Relaxed structures: CdSbO2F

In CdSbO2F, every Cd atom was replaced by Mg, Zn, Hg or Pb. Each began in the structure of CdSbO2F, and the atoms and the lattice relaxed within its symmetry.

CdSbO2F (P21/m), relaxed in rVV10 (our DFT code):
{"group": "P2_1/m", "cell": {"a": 5.346, "b": 4.033, "c": 7.493, "beta": 97.2}, "sites": [["Cd", "2e", 0.2062, 0.75, 0.4165], ["F", "2e", 0.4089, 0.25, 0.6473], ["O", "2e", 0.0251, 0.25, 0.3434], ["O", "2e", 0.0497, 0.25, 0.9125], ["Sb", "2e", 0.2011, 0.75, 0.8905]]}

CdSbO2F (P21/m), relaxed in r2SCAN+rVV10 (VASP):
{"group": "P2_1/m", "cell": {"a": 5.255, "b": 3.946, "c": 7.413, "beta": 95.95}, "sites": [["Cd", "2e", 0.2085, 0.75, 0.4184], ["F", "2e", 0.3946, 0.25, 0.6337], ["O", "2e", 0.0283, 0.25, 0.3381], ["O", "2e", 0.0506, 0.25, 0.9134], ["Sb", "2e", 0.1993, 0.75, 0.889]]}

CdSbO2F (P21/m), relaxed in LDA (SIESTA):
{"group": "P2_1/m", "cell": {"a": 5.009, "b": 3.95, "c": 7.311, "beta": 94.44}, "sites": [["Cd", "2e", 0.2016, 0.75, 0.4054], ["F", "2e", 0.386, 0.25, 0.6455], ["O", "2e", 0.0318, 0.25, 0.3452], ["O", "2e", 0.0439, 0.25, 0.906], ["Sb", "2e", 0.2153, 0.75, 0.8811]]}

MgSbO2F (P21/m), relaxed in r2SCAN+rVV10 (VASP):
{"group": "P2_1/m", "cell": {"a": 4.671, "b": 3.879, "c": 7.182, "beta": 91.45}, "sites": [["F", "2e", 0.4527, 0.25, 0.6562], ["Mg", "2e", 0.1502, 0.75, 0.382], ["O", "2e", 0.0119, 0.25, 0.3573], ["O", "2e", 0.0324, 0.25, 0.8952], ["Sb", "2e", 0.2332, 0.75, 0.8704]]}

MgSbO2F (P21/m), relaxed in LDA (SIESTA):
{"group": "P2_1/m", "cell": {"a": 4.535, "b": 3.884, "c": 7.208, "beta": 91.45}, "sites": [["F", "2e", 0.4361, 0.25, 0.656], ["Mg", "2e", 0.1512, 0.75, 0.382], ["O", "2e", 0.0198, 0.25, 0.3594], ["O", "2e", 0.0279, 0.25, 0.8934], ["Sb", "2e", 0.2429, 0.75, 0.8672]]}

ZnSbO2F (P21/m), relaxed in r2SCAN+rVV10 (VASP):
{"group": "P2_1/m", "cell": {"a": 4.787, "b": 3.852, "c": 7.186, "beta": 91.17}, "sites": [["F", "2e", 0.447, 0.25, 0.6564], ["O", "2e", 0.0156, 0.25, 0.3558], ["O", "2e", 0.0363, 0.25, 0.8974], ["Sb", "2e", 0.2298, 0.75, 0.871], ["Zn", "2e", 0.1609, 0.75, 0.3879]]}

ZnSbO2F (P21/m), relaxed in LDA (SIESTA):
{"group": "P2_1/m", "cell": {"a": 4.622, "b": 3.832, "c": 7.141, "beta": 90.98}, "sites": [["F", "2e", 0.4369, 0.25, 0.6578], ["O", "2e", 0.0206, 0.25, 0.36], ["O", "2e", 0.0293, 0.25, 0.8925], ["Sb", "2e", 0.2446, 0.75, 0.8668], ["Zn", "2e", 0.1566, 0.75, 0.3856]]}

HgSbO2F (P21/m), relaxed in r2SCAN+rVV10 (VASP):
{"group": "P2_1/m", "cell": {"a": 5.352, "b": 3.982, "c": 7.446, "beta": 93.01}, "sites": [["F", "2e", 0.3787, 0.25, 0.6377], ["Hg", "2e", 0.2144, 0.75, 0.4048], ["O", "2e", 0.0332, 0.25, 0.3334], ["O", "2e", 0.0596, 0.25, 0.9188], ["Sb", "2e", 0.196, 0.75, 0.884]]}

HgSbO2F (P21/m), relaxed in LDA (SIESTA):
{"group": "P2_1/m", "cell": {"a": 5.057, "b": 4.01, "c": 7.265, "beta": 99.3}, "sites": [["F", "2e", 0.393, 0.25, 0.6776], ["Hg", "2e", 0.2193, 0.75, 0.4204], ["O", "2e", 0.034, 0.25, 0.3477], ["O", "2e", 0.056, 0.25, 0.9156], ["Sb", "2e", 0.2159, 0.75, 0.8974]]}

PbSbO2F (P21/m), relaxed in r2SCAN+rVV10 (VASP):
{"group": "P2_1/m", "cell": {"a": 5.908, "b": 4.062, "c": 7.29, "beta": 99.07}, "sites": [["F", "2e", 0.3521, 0.75, 0.4601], ["O", "2e", 0.0158, 0.25, 0.3423], ["O", "2e", 0.0796, 0.75, 0.0783], ["Pb", "2e", 0.2493, 0.25, 0.6238], ["Sb", "2e", 0.1877, 0.25, 0.1349]]}

PbSbO2F (P21/m), relaxed in LDA (SIESTA):
{"group": "P2_1/m", "cell": {"a": 5.729, "b": 4.013, "c": 7.244, "beta": 101.22}, "sites": [["F", "2e", 0.3457, 0.75, 0.4502], ["O", "2e", 0.0007, 0.75, 0.6528], ["O", "2e", 0.0675, 0.75, 0.0901], ["Pb", "2e", 0.2508, 0.25, 0.6367], ["Sb", "2e", 0.1959, 0.25, 0.1508]]}

HgSbO2F (P21/m), held on the lattice of CdSbO2F, relaxed in rVV10 (our DFT code):
{"group": "P2_1/m", "cell": {"a": 5.346, "b": 4.033, "c": 7.493, "beta": 97.2}, "sites": [["F", "2e", 0.4016, 0.25, 0.6716], ["Hg", "2e", 0.2176, 0.75, 0.4164], ["O", "2e", 0.0221, 0.25, 0.3413], ["O", "2e", 0.0607, 0.25, 0.9207], ["Sb", "2e", 0.2058, 0.75, 0.8953]]}

HgSbO2F (P21/m), held on the lattice of CdSbO2F, relaxed in r2SCAN+rVV10 (VASP):
{"group": "P2_1/m", "cell": {"a": 5.256, "b": 3.946, "c": 7.413, "beta": 95.98}, "sites": [["F", "2e", 0.3819, 0.25, 0.6513], ["Hg", "2e", 0.2153, 0.75, 0.4118], ["O", "2e", 0.0297, 0.25, 0.3347], ["O", "2e", 0.0611, 0.25, 0.921], ["Sb", "2e", 0.2034, 0.75, 0.8925]]}

HgSbO2F (P21/m), held on the lattice of CdSbO2F, relaxed in LDA (SIESTA):
{"group": "P2_1/m", "cell": {"a": 5.009, "b": 3.949, "c": 7.312, "beta": 94.41}, "sites": [["F", "2e", 0.3672, 0.25, 0.6548], ["Hg", "2e", 0.2127, 0.75, 0.4059], ["O", "2e", 0.0365, 0.25, 0.3409], ["O", "2e", 0.0546, 0.25, 0.9136], ["Sb", "2e", 0.2177, 0.75, 0.8846]]}
